Relaxed structures: Pb2Cd3S4Se

Biaxial strain was applied to Pb2Cd3S4Se in the (001) plane. Positive strain is tensile. Indices refer to the conventional cell of the ordered crystal (Imm2). On the tetragonal axes of the simpler crystal in which S and Se aren't told apart, (001) is of the type {001}. The atoms and the rest of the lattice relaxed, so that the only stress is the imposed one.

Pb2Cd3S4Se (Imm2), -0.75% biaxial strain in the (001) plane, relaxed in PBEsol (VASP):
{"group": "Imm2", "cell": {"a": 4.21, "b": 4.264, "c": 32.205}, "sites": [["Cd", "2a", 0, 0, 0.3147], ["Cd", "2a", 0, 0, 0.4887], ["Cd", "2a", 0, 0, 0.9018], ["Pb", "2a", 0, 0, 0.0896], ["Pb", "2a", 0, 0, 0.7043], ["S", "2b", 0, 0.5, 0.0327], ["S", "2b", 0, 0.5, 0.4456], ["S", "2b", 0, 0.5, 0.6473], ["S", "2b", 0, 0.5, 0.8587], ["Se", "2b", 0, 0.5, 0.2665]]}

Pb2Cd3S4Se (Imm2), +0.75% biaxial strain in the (001) plane, relaxed in PBEsol (VASP):
{"group": "Imm2", "cell": {"a": 4.273, "b": 4.328, "c": 31.534}, "sites": [["Cd", "2b", 0, 0.5, 0.3153], ["Cd", "2b", 0, 0.5, 0.4882], ["Cd", "2b", 0, 0.5, 0.9019], ["Pb", "2b", 0, 0.5, 0.0892], ["Pb", "2b", 0, 0.5, 0.7045], ["S", "2a", 0, 0, 0.0321], ["S", "2a", 0, 0, 0.4455], ["S", "2a", 0, 0, 0.6472], ["S", "2a", 0, 0, 0.8591], ["Se", "2a", 0, 0, 0.2671]]}

Pb2Cd3S4Se (Imm2), +1.5% biaxial strain in the (001) plane, relaxed in PBEsol (VASP):
{"group": "Imm2", "cell": {"a": 4.305, "b": 4.36, "c": 31.185}, "sites": [["Cd", "2a", 0, 0, 0.3156], ["Cd", "2a", 0, 0, 0.488], ["Cd", "2a", 0, 0, 0.9019], ["Pb", "2a", 0, 0, 0.089], ["Pb", "2a", 0, 0, 0.7045], ["S", "2b", 0, 0.5, 0.0318], ["S", "2b", 0, 0.5, 0.4454], ["S", "2b", 0, 0.5, 0.6471], ["S", "2b", 0, 0.5, 0.8592], ["Se", "2b", 0, 0.5, 0.2674]]}

Pb2Cd3S4Se (Imm2), +1.5% biaxial strain in the (001) plane, other dimensions held, relaxed in PBEsol (VASP):
{"group": "Imm2", "cell": {"a": 4.305, "b": 4.36, "c": 31.871}, "sites": [["Cd", "2b", 0, 0.5, 0.3152], ["Cd", "2b", 0, 0.5, 0.4883], ["Cd", "2b", 0, 0.5, 0.9019], ["Pb", "2b", 0, 0.5, 0.0893], ["Pb", "2b", 0, 0.5, 0.7044], ["S", "2a", 0, 0, 0.0323], ["S", "2a", 0, 0, 0.4455], ["S", "2a", 0, 0, 0.6472], ["S", "2a", 0, 0, 0.859], ["Se", "2a", 0, 0, 0.2669]]}
